Relaxed structures: Nb3Sb2Te5

In Nb3Sb2Te5, one Te atom in 20 (4-fold site) was replaced by P, S or Bi. All runs used one cell of 40 atoms, in which the atoms and the lattice relaxed.

P substituting for Te (4-fold site) in Nb3Sb2Te5 (I-43m), 1 in 20, relaxed in r2SCAN:
{"group": "P-4", "cell": {"a": 9.916, "c": 9.742}, "sites": [["Nb", "2g", 0, 0.5, 0.5907], ["Nb", "2g", 0, 0.5, 0.9084], ["Nb", "4h", 0.0001, 0.1574, 0.25], ["Nb", "4h", 0.3481, 0.4998, 0.2412], ["P", "1c", 0.5, 0.5, 0], ["Sb", "4h", 0.1678, 0.3336, 0.0822], ["Sb", "4h", 0.1683, 0.6654, 0.4144], ["Te", "1a", 0, 0, 0], ["Te", "1b", 0, 0, 0.5], ["Te", "1d", 0.5, 0.5, 0.5], ["Te", "4h", 0.0001, 0.2499, 0.7489], ["Te", "4h", 0.1637, 0.6629, 0.0863], ["Te", "4h", 0.1647, 0.3381, 0.4107], ["Te", "4h", 0.25, 0.5001, 0.7545]]}

P substituting for Te (4-fold site) in Nb3Sb2Te5 (I-43m), 1 in 20, relaxed in PBEsol:
{"group": "P-4", "cell": {"a": 9.797, "c": 9.633}, "sites": [["Nb", "2g", 0, 0.5, 0.5911], ["Nb", "2g", 0, 0.5, 0.908], ["Nb", "4h", 0.0001, 0.1573, 0.25], ["Nb", "4h", 0.3479, 0.4999, 0.2418], ["P", "1c", 0.5, 0.5, 0], ["Sb", "4h", 0.1679, 0.3332, 0.0818], ["Sb", "4h", 0.1686, 0.6657, 0.4149], ["Te", "1a", 0, 0, 0], ["Te", "1b", 0, 0, 0.5], ["Te", "1d", 0.5, 0.5, 0.5], ["Te", "4h", 0, 0.2498, 0.749], ["Te", "4h", 0.1631, 0.6625, 0.0868], ["Te", "4h", 0.1643, 0.3386, 0.4104], ["Te", "4h", 0.2501, 0.5, 0.7546]]}

P substituting for Te (4-fold site) in Nb3Sb2Te5 (I-43m), 1 in 20, relaxed in r2SCAN+D3(BJ)-ATM:
{"group": "P-4", "cell": {"a": 9.872, "c": 9.7}, "sites": [["Nb", "2g", 0, 0.5, 0.5907], ["Nb", "2g", 0, 0.5, 0.9084], ["Nb", "4h", 0.0001, 0.1574, 0.25], ["Nb", "4h", 0.3479, 0.4998, 0.2415], ["P", "1c", 0.5, 0.5, 0], ["Sb", "4h", 0.1679, 0.3333, 0.082], ["Sb", "4h", 0.1684, 0.6655, 0.4146], ["Te", "1a", 0, 0, 0], ["Te", "1b", 0, 0, 0.5], ["Te", "1d", 0.5, 0.5, 0.5], ["Te", "4h", 0, 0.2498, 0.749], ["Te", "4h", 0.1635, 0.6629, 0.0864], ["Te", "4h", 0.1646, 0.3381, 0.4107], ["Te", "4h", 0.25, 0.5, 0.7545]]}

P substituting for Te (4-fold site) in Nb3Sb2Te5 (I-43m), 1 in 20, relaxed in HSE06:
{"group": "P-4", "cell": {"a": 9.809, "c": 9.682}, "sites": [["Nb", "2g", 0, 0.5, 0.5916], ["Nb", "2g", 0, 0.5, 0.9076], ["Nb", "4h", 0, 0.1569, 0.2501], ["Nb", "4h", 0.3476, 0.4999, 0.2417], ["P", "1c", 0.5, 0.5, 0], ["Sb", "4h", 0.1685, 0.3329, 0.0814], ["Sb", "4h", 0.1689, 0.6661, 0.4154], ["Te", "1a", 0, 0, 0], ["Te", "1b", 0, 0, 0.5], ["Te", "1d", 0.5, 0.5, 0.5], ["Te", "4h", 0, 0.2499, 0.7492], ["Te", "4h", 0.1634, 0.6628, 0.0863], ["Te", "4h", 0.1644, 0.3381, 0.4111], ["Te", "4h", 0.2501, 0.5, 0.7544]]}

S substituting for Te (4-fold site) in Nb3Sb2Te5 (I-43m), 1 in 20, relaxed in r2SCAN:
{"group": "P-4", "cell": {"a": 9.887, "c": 9.806}, "sites": [["Nb", "2g", 0, 0.5, 0.5922], ["Nb", "2g", 0, 0.5, 0.9069], ["Nb", "4h", 0.0001, 0.8422, 0.2499], ["Nb", "4h", 0.3468, 0.4998, 0.2429], ["S", "1c", 0.5, 0.5, 0], ["Sb", "4h", 0.1665, 0.3338, 0.0827], ["Sb", "4h", 0.1676, 0.6645, 0.4145], ["Te", "1a", 0, 0, 0], ["Te", "1b", 0, 0, 0.5], ["Te", "1d", 0.5, 0.5, 0.5], ["Te", "4h", 0, 0.7501, 0.7491], ["Te", "4h", 0.1638, 0.6631, 0.0854], ["Te", "4h", 0.1647, 0.338, 0.4118], ["Te", "4h", 0.2506, 0.4999, 0.7533]]}

S substituting for Te (4-fold site) in Nb3Sb2Te5 (I-43m), 1 in 20, relaxed in PBEsol:
{"group": "P-4", "cell": {"a": 9.774, "c": 9.683}, "sites": [["Nb", "2g", 0, 0.5, 0.5923], ["Nb", "2g", 0, 0.5, 0.9067], ["Nb", "4h", 0.0001, 0.8425, 0.2499], ["Nb", "4h", 0.3471, 0.4998, 0.2424], ["S", "1c", 0.5, 0.5, 0], ["Sb", "4h", 0.1667, 0.3334, 0.0822], ["Sb", "4h", 0.168, 0.6648, 0.4148], ["Te", "1a", 0, 0, 0], ["Te", "1b", 0, 0, 0.5], ["Te", "1d", 0.5, 0.5, 0.5], ["Te", "4h", 0, 0.7502, 0.749], ["Te", "4h", 0.1631, 0.6628, 0.0859], ["Te", "4h", 0.1645, 0.3385, 0.4112], ["Te", "4h", 0.2504, 0.4999, 0.7533]]}

S substituting for Te (4-fold site) in Nb3Sb2Te5 (I-43m), 1 in 20, relaxed in r2SCAN+D3(BJ)-ATM:
{"group": "P-4", "cell": {"a": 9.844, "c": 9.761}, "sites": [["Nb", "2g", 0, 0.5, 0.5921], ["Nb", "2g", 0, 0.5, 0.9071], ["Nb", "4h", 0, 0.8422, 0.2499], ["Nb", "4h", 0.3468, 0.4999, 0.2429], ["S", "1c", 0.5, 0.5, 0], ["Sb", "4h", 0.1666, 0.3337, 0.0825], ["Sb", "4h", 0.1679, 0.6649, 0.4148], ["Te", "1a", 0, 0, 0], ["Te", "1b", 0, 0, 0.5], ["Te", "1d", 0.5, 0.5, 0.5], ["Te", "4h", 0, 0.7502, 0.7491], ["Te", "4h", 0.1638, 0.6633, 0.0855], ["Te", "4h", 0.1646, 0.3383, 0.4116], ["Te", "4h", 0.2505, 0.5, 0.7533]]}

S substituting for Te (4-fold site) in Nb3Sb2Te5 (I-43m), 1 in 20, relaxed in HSE06:
{"group": "P-4", "cell": {"a": 9.797, "c": 9.716}, "sites": [["Nb", "2g", 0, 0.5, 0.5925], ["Nb", "2g", 0, 0.5, 0.9064], ["Nb", "4h", 0.0001, 0.8426, 0.2499], ["Nb", "4h", 0.3471, 0.4999, 0.243], ["S", "1c", 0.5, 0.5, 0], ["Sb", "4h", 0.167, 0.3332, 0.0821], ["Sb", "4h", 0.1683, 0.6652, 0.4152], ["Te", "1a", 0, 0, 0], ["Te", "1b", 0, 0, 0.5], ["Te", "1d", 0.5, 0.5, 0.5], ["Te", "4h", 0, 0.7502, 0.7492], ["Te", "4h", 0.1639, 0.6635, 0.0851], ["Te", "4h", 0.1651, 0.3376, 0.4122], ["Te", "4h", 0.2504, 0.4999, 0.7531]]}

Bi substituting for Te (4-fold site) in Nb3Sb2Te5 (I-43m), 1 in 20, relaxed in r2SCAN:
{"group": "P-4", "cell": {"a": 9.863, "c": 9.988}, "sites": [["Bi", "1c", 0.5, 0.5, 0], ["Nb", "2g", 0, 0.5, 0.594], ["Nb", "2g", 0, 0.5, 0.9067], ["Nb", "4h", 0.0003, 0.1565, 0.2502], ["Nb", "4h", 0.3399, 0.5003, 0.2539], ["Sb", "4h", 0.165, 0.6668, 0.4176], ["Sb", "4h", 0.1672, 0.335, 0.0835], ["Te", "1a", 0, 0, 0], ["Te", "1b", 0, 0, 0.5], ["Te", "1d", 0.5, 0.5, 0.5], ["Te", "4h", 0.0002, 0.2506, 0.7507], ["Te", "4h", 0.162, 0.3364, 0.4142], ["Te", "4h", 0.1624, 0.6617, 0.0883], ["Te", "4h", 0.2515, 0.5002, 0.7494]]}

Bi substituting for Te (4-fold site) in Nb3Sb2Te5 (I-43m), 1 in 20, relaxed in PBEsol:
{"group": "P-4", "cell": {"a": 9.745, "c": 9.869}, "sites": [["Bi", "1c", 0.5, 0.5, 0], ["Nb", "2g", 0, 0.5, 0.5941], ["Nb", "2g", 0, 0.5, 0.9067], ["Nb", "4h", 0.0003, 0.1565, 0.2504], ["Nb", "4h", 0.3403, 0.5003, 0.2543], ["Sb", "4h", 0.1655, 0.667, 0.4179], ["Sb", "4h", 0.1678, 0.3346, 0.0836], ["Te", "1a", 0, 0, 0], ["Te", "1b", 0, 0, 0.5], ["Te", "1d", 0.5, 0.5, 0.5], ["Te", "4h", 0.0002, 0.2505, 0.7509], ["Te", "4h", 0.1616, 0.3369, 0.4138], ["Te", "4h", 0.1621, 0.6614, 0.0888], ["Te", "4h", 0.2512, 0.5001, 0.7494]]}

Bi substituting for Te (4-fold site) in Nb3Sb2Te5 (I-43m), 1 in 20, relaxed in r2SCAN+D3(BJ)-ATM:
{"group": "P-4", "cell": {"a": 9.816, "c": 9.943}, "sites": [["Bi", "1c", 0.5, 0.5, 0], ["Nb", "2g", 0, 0.5, 0.594], ["Nb", "2g", 0, 0.5, 0.9066], ["Nb", "4h", 0.0003, 0.1564, 0.2501], ["Nb", "4h", 0.3399, 0.5003, 0.254], ["Sb", "4h", 0.1651, 0.6669, 0.4177], ["Sb", "4h", 0.1674, 0.3349, 0.0834], ["Te", "1a", 0, 0, 0], ["Te", "1b", 0, 0, 0.5], ["Te", "1d", 0.5, 0.5, 0.5], ["Te", "4h", 0.0002, 0.2506, 0.7507], ["Te", "4h", 0.162, 0.3364, 0.4142], ["Te", "4h", 0.1624, 0.6617, 0.0882], ["Te", "4h", 0.2515, 0.5002, 0.7494]]}

Bi substituting for Te (4-fold site) in Nb3Sb2Te5 (I-43m), 1 in 20, relaxed in HSE06:
{"group": "P-4", "cell": {"a": 9.772, "c": 9.889}, "sites": [["Bi", "1c", 0.5, 0.5, 0], ["Nb", "2g", 0, 0.5, 0.5943], ["Nb", "2g", 0, 0.5, 0.9061], ["Nb", "4h", 0.0003, 0.1562, 0.2501], ["Nb", "4h", 0.3407, 0.5003, 0.2539], ["Sb", "4h", 0.1658, 0.6673, 0.4181], ["Sb", "4h", 0.1679, 0.3342, 0.0829], ["Te", "1a", 0, 0, 0], ["Te", "1b", 0, 0, 0.5], ["Te", "1d", 0.5, 0.5, 0.5], ["Te", "4h", 0.0002, 0.2504, 0.7506], ["Te", "4h", 0.1623, 0.3362, 0.4143], ["Te", "4h", 0.1628, 0.6621, 0.0881], ["Te", "4h", 0.2512, 0.5002, 0.7492]]}
